Tetragonal BaMnAlIn2 from first principles

BaMnAlIn2 was derived from BaMnAl3 (Pm-3m) by replacing 66.7% of the Al by In in an ordered pattern.

Our DFT code relaxed the cell in PBEsol, with our DFT code's soft PAW datasets, plane waves to 420 eV, Gaussian smearing of 0.1 eV. That geometry also served for the hybrid HSE06 (our DFT code). A copy was also relaxed with the machine-learned potential PET-OMat-S and r2SCAN (VASP).

Computing times, on virtual CPUs of a shared AMD EPYC server
Method | k-points | One run
PBEsol (our DFT code) | 7×7×7 | 27 s on 1 CPU
r2SCAN (VASP) | 7×7×7 | not given
rMS-RPBEl (VASP) | 7×7×7 | not given
HSE06 (our DFT code) | 6×6×6 | 70 s on 2 CPUs
PET-OMat-S | n/a | under 1 s on 1 CPU
PBEsol+DMFT (w2dynamics) | 8×8×8 | not given
One run is the wall time to compute the 5-atom cell from scratch, at fixed geometry with those k-points, plus any analysis of its bands, orbitals and charges, which differs between methods. DMFT's k-points and times are for primitive cells, which can have fewer atoms, and one run covers its bands and all the iterations of its loop.

The properties listed below are for a state with no moment on Mn. The formation energy's elemental references include antiferromagnetic fcc Mn. HSE06 tends to make a metal's bands too wide and its moments too large, so a GGA is often nearer to measurement. The density of states is a broadened average over interpolated bands, and can be 20% or more from the value at the Fermi level itself.

The crystal is tetragonal (P4/mmm). Its primitive cell in extended XYZ format, in Å:
5
Lattice="0 0 5.032 5.032 0 0 0 4.7716 0" pbc="T T T"
In 0 2.386 2.516
In 2.516 2.386 0
Al 2.516 0 2.516
Mn 2.516 2.386 2.516
Ba 0 0 0

Formation energy (eV/atom): PBEsol gives −0.154, PET-OMat-S gives −0.164, r2SCAN gives −0.109
Volume per atom (Å³): PBEsol gives 24.16, PET-OMat-S gives 25.41, r2SCAN gives 24.84
Bulk modulus (GPa): PBEsol gives 66, PET-OMat-S gives 48
Density of states at E_F (states/eV per atom): PBEsol gives 0.45, HSE06 gives 0.27, r2SCAN gives 0.39
Shear modulus (GPa): PBEsol gives 38, PET-OMat-S gives 36
Debye temperature from elasticity (K): PBEsol gives 283, PET-OMat-S gives 275
Highest phonon at Γ (cm⁻¹): PBEsol gives 391, PET-OMat-S gives 364, r2SCAN gives 377

It has no band gap in PBEsol. It has none in HSE06 either. Dynamical mean-field theory (PBEsol+DMFT in w2dynamics; U = 6 eV and J = 0.76 eV on Mn d) describes the paramagnet at 600 K. Such results depend on U and J. The paramagnet is a Fermi liquid. It has a mass enhancement of 1.7 and unscreened d moments of up to 1.0 μB.

At 0 K, PBEsol finds no imaginary vibration at the zone centre.